Relaxed structures: GdH3O3

Films of GdH3O3 with (0001) faces were cut to different thicknesses. Each has the bulk's composition, and bare surfaces. The in-plane lattice was held at the bulk's, and all atoms relaxed.

GdH3O3 (P63/m), spin-polarized, relaxed in PBE (VASP):
{"group": "P6_3/m", "cell": {"a": 6.415, "c": 3.621}, "sites": [["Gd", "2c", "1/3", "2/3", 0.25], ["H", "6h", 0.1384, 0.2784, 0.75], ["O", "6h", 0.0843, 0.3958, 0.75]]}

The (0001) surface of GdH3O3 (P63/m), 3.6 Å film, spin-polarized, relaxed in PBE (VASP):
14
Lattice="6.4151 0 0 -3.2076 5.5557 0 0 0 14.8108" pbc="T T F"
H 2.158 0.022 5.338
H 5.317 1.858 5.338
H 2.147 3.676 5.338
O 2.715 0.007 6.129
O 5.052 2.348 6.129
O 1.855 3.201 6.129
Gd 3.208 1.852 7.419
Gd 0 3.704 7.392
O 1.352 2.355 8.682
O -1.844 3.207 8.682
O 0.492 5.549 8.682
H 1.06 1.88 9.473
H -2.11 3.698 9.473
H 1.05 5.534 9.473

The (0001) surface of GdH3O3 (P63/m), 5.4 Å film, spin-polarized, relaxed in PBE (VASP):
21
Lattice="6.4151 0 0 -3.2076 5.5557 0 0 0 16.6216" pbc="T T F"
H -0.218 2.25 5.835
H 1.368 4.242 5.835
H -1.15 4.619 5.835
O -1.037 2.389 6.339
O 1.658 3.463 6.339
O -0.62 5.26 6.339
Gd 3.208 1.852 6.62
O 4.183 0.47 8.311
H 5.139 0.647 8.311
H 1.199 0.782 8.311
O 1.523 1.698 8.311
O 3.917 3.388 8.311
Gd 0 3.704 8.311
H 3.285 4.127 8.311
Gd 3.208 1.852 10.002
O -1.037 2.389 10.282
O 1.658 3.463 10.282
O -0.62 5.26 10.282
H -0.218 2.25 10.787
H 1.368 4.242 10.787
H -1.15 4.619 10.787

The (0001) surface of GdH3O3 (P63/m), 7.2 Å film, spin-polarized, relaxed in PBE (VASP):
28
Lattice="6.4151 0 0 -3.2076 5.5557 0 0 0 18.4325" pbc="T T F"
H -0.298 2.122 5.731
H 1.519 4.236 5.731
H -1.221 4.753 5.731
O -1.039 2.332 6.321
O 1.707 3.489 6.321
O -0.668 5.289 6.321
Gd 3.208 1.852 6.771
Gd 0 3.704 8.104
H 5.081 0.696 8.327
H 1.27 0.807 8.327
H 3.272 4.052 8.327
O 4.141 0.46 8.421
O 1.535 1.739 8.421
O 3.946 3.356 8.421
O -0.738 2.199 10.012
O 1.672 3.817 10.012
O -0.934 5.095 10.012
H -0.064 1.503 10.106
H 1.938 4.749 10.106
H -1.874 4.859 10.106
Gd 3.208 1.852 10.329
Gd 0 3.704 11.662
O 3.876 0.266 12.112
O 1.5 2.066 12.112
O 4.247 3.223 12.112
H 4.428 0.803 12.702
H 1.689 1.319 12.702
H 3.506 3.434 12.702

The (0001) surface of GdH3O3 (P63/m), 9.1 Å film, spin-polarized, relaxed in PBE (VASP):
35
Lattice="6.4151 0 0 -3.2076 5.5557 0 0 0 20.2433" pbc="T T F"
H -0.251 2.172 5.775
H 1.452 4.252 5.775
H -1.201 4.687 5.775
O -1.034 2.33 6.327
O 1.707 3.495 6.327
O -0.673 5.286 6.327
Gd 3.208 1.852 6.683
H 5.114 0.67 8.194
H 1.231 0.792 8.194
Gd 0 3.704 8.229
H 3.278 4.094 8.194
O 4.178 0.458 8.358
O 1.515 1.708 8.358
O 3.929 3.389 8.358
H -0.05 1.586 10.122
Gd 3.208 1.852 10.122
O -0.749 2.265 10.122
O 1.621 3.775 10.122
H 1.859 4.719 10.122
H -1.809 4.806 10.122
O -0.872 5.072 10.122
O 4.178 0.458 11.886
O 1.515 1.708 11.886
O 3.929 3.389 11.886
H 5.114 0.67 12.049
H 1.231 0.792 12.049
Gd 0 3.704 12.015
H 3.278 4.094 12.049
Gd 3.208 1.852 13.56
O -1.034 2.33 13.916
O 1.707 3.495 13.916
O -0.673 5.286 13.916
H -0.251 2.172 14.469
H 1.452 4.252 14.469
H -1.201 4.687 14.469
